Relaxed structures: Bi3Sb5

In Bi3Sb5, every Bi atom was replaced by Ge, As or Sn. Each began in the structure of Bi3Sb5, and the atoms and the lattice relaxed within its symmetry.

Bi3Sb5 (Cm), relaxed in PBE (GPAW):
{"group": "Cm", "cell": {"a": 9.478, "b": 8.881, "c": 6.474, "beta": 94.67}, "sites": [["Bi", "2a", 0.2369, 0, 0.7692], ["Bi", "4b", 0.0144, 0.2531, 0.7331], ["Sb", "2a", 0.2346, 0.5, 0.7751], ["Sb", "2a", 0.27, 0.5, 0.2301], ["Sb", "2a", 0.2717, 0, 0.2374], ["Sb", "4b", 0.4763, 0.25, 0.2636]]}

Sn3Sb5 (Cm), held on the lattice of Bi3Sb5, relaxed in PBE (GPAW):
{"group": "Cm", "cell": {"a": 9.441, "b": 8.904, "c": 6.458, "beta": 94.26}, "sites": [["Sb", "2a", 0.2348, 0.5, 0.77], ["Sb", "2a", 0.2682, 0.5, 0.2215], ["Sb", "2a", 0.2754, 0, 0.2418], ["Sb", "4b", 0.4769, 0.2487, 0.2631], ["Sn", "2a", 0.2432, 0, 0.7731], ["Sn", "4b", 0.0096, 0.2595, 0.7364]]}
